Relaxed structures: SnGe3Se3Te

The amount of Sb in SnGe3Se3Te was varied, by putting it in place of one Ge atom (site 3 of 3) in cells of 32 and 16 atoms. In each cell the atoms and the lattice relaxed.

Sb substituting for Ge (site 3 of 3) in SnGe3Se3Te (Pm), 8.33% Sb, relaxed in r2SCAN+rVV10 (VASP):
32
Lattice="7.8848 -4.7482 -0.0193 -7.8848 -4.7482 -0.0193 0 4.5972 -11.0615" pbc="T T T"
Ge -0.014 -0.763 -9.841
Ge 3.957 -0.763 -9.841
Ge -3.938 -0.732 -9.794
Ge -0.004 4.016 -9.774
Se -1.982 -2.416 -9.475
Se 1.971 -2.41 -9.496
Se -1.96 2.333 -9.456
Se 1.971 2.362 -9.421
Se 0.017 -4.774 -7.323
Se -0.11 -0.124 -7.302
Se 4.052 -0.124 -7.302
Se -3.96 -0.026 -7.304
Ge -1.919 -3.113 -7.007
Ge 1.971 -3.103 -7.031
Ge -2.024 1.635 -6.988
Sb 1.971 1.535 -6.789
Sn -0.023 -6.798 -4.284
Sn -0.011 -2.109 -4.316
Sn 3.954 -2.109 -4.316
Sn -3.92 -2.05 -4.265
Te -1.99 -4.698 -3.869
Te 1.971 -4.697 -3.867
Te 1.971 0.02 -3.881
Te -1.952 0.05 -3.85
Se -0.002 -7.156 -1.527
Se -3.941 -2.408 -1.508
Se 0.01 -2.402 -1.53
Se 3.932 -2.402 -1.53
Ge -5.914 -4.034 -1.156
Ge -1.953 -4.044 -1.158
Ge 1.971 -4.047 -1.166
Ge 5.896 -4.044 -1.158

Sb substituting for Ge (site 3 of 3) in SnGe3Se3Te (Pm), 8.33% Sb, relaxed in rev-vdW-DF2 (VASP):
32
Lattice="7.9842 -4.6675 -0.0147 -7.9842 -4.6675 -0.0147 0 4.53 -11.1118" pbc="T T T"
Ge -0.007 -0.757 -9.925
Ge 3.999 -0.757 -9.925
Ge -3.971 -0.696 -9.859
Ge -0.022 3.971 -9.844
Se -2.005 -2.416 -9.525
Se 1.996 -2.43 -9.55
Se -1.987 2.252 -9.51
Se 1.996 2.293 -9.535
Se 0.014 -4.754 -7.314
Se -0.082 -0.158 -7.316
Se 4.074 -0.158 -7.316
Se -4.006 -0.087 -7.299
Ge -1.952 -3.063 -6.999
Ge 1.996 -3.056 -7.022
Ge -2.04 1.604 -6.984
Sb 1.996 1.556 -6.879
Sn -0.002 -2.063 -4.378
Sn 3.994 -2.063 -4.378
Sn -0.028 -6.687 -4.34
Sn -3.965 -2.02 -4.325
Te -2.016 -4.587 -3.861
Te 1.996 -4.59 -3.878
Te 1.996 0.066 -3.878
Te -1.976 0.081 -3.846
Se -0.005 -6.97 -1.51
Se -3.987 -2.302 -1.495
Se 0.012 -2.301 -1.526
Se 3.98 -2.301 -1.526
Ge -1.977 -3.952 -1.108
Ge 1.996 -3.966 -1.136
Ge 5.969 -3.952 -1.108
Ge -5.988 -3.949 -1.107

Sb substituting for Ge (site 3 of 3) in SnGe3Se3Te (Pm), 16.7% Sb, relaxed in r2SCAN+rVV10 (VASP):
16
Lattice="-4.0019 -4.622 0.0366 -4.0019 4.622 -0.0366 -4.0019 -0.0129 -11.3246" pbc="T T T"
Ge -7.943 -0.514 -9.921
Ge -4.063 -0.514 -9.921
Se -6.003 2.483 -9.894
Se -6.003 -2.25 -9.636
Se -8.098 -0.067 -7.393
Se -3.908 -0.067 -7.393
Sb -6.003 2.216 -7.284
Ge -6.003 -2.972 -7.178
Sn -4.024 -2.099 -4.286
Sn -3.98 2.523 -4.322
Te -6.003 -0.004 -3.891
Te -2.001 0.012 -3.923
Se -4.011 2.266 -1.569
Se -3.993 -2.356 -1.533
Ge -6.003 0.624 -1.207
Ge -2.001 0.616 -1.244

Sb substituting for Ge (site 3 of 3) in SnGe3Se3Te (Pm), 16.7% Sb, relaxed in rev-vdW-DF2 (VASP):
16
Lattice="-4.0493 -4.5609 -0.0019 -4.0493 4.5609 0.0019 -4.0493 -0.1069 -11.32" pbc="T T T"
Ge -8.049 -0.62 -9.96
Ge -4.099 -0.62 -9.96
Se -6.074 2.286 -9.863
Se -6.074 -2.367 -9.682
Se -8.192 -0.224 -7.368
Se -3.956 -0.224 -7.368
Ge -6.074 -3.035 -7.173
Sb -6.074 1.995 -7.212
Sn -4.085 -2.052 -4.355
Sn -4.014 2.509 -4.353
Te -6.074 0.088 -3.897
Te -2.025 0.052 -3.922
Se -4.056 -2.242 -1.539
Se -4.043 2.319 -1.537
Ge -2.025 0.626 -1.208
Ge -6.074 0.655 -1.164
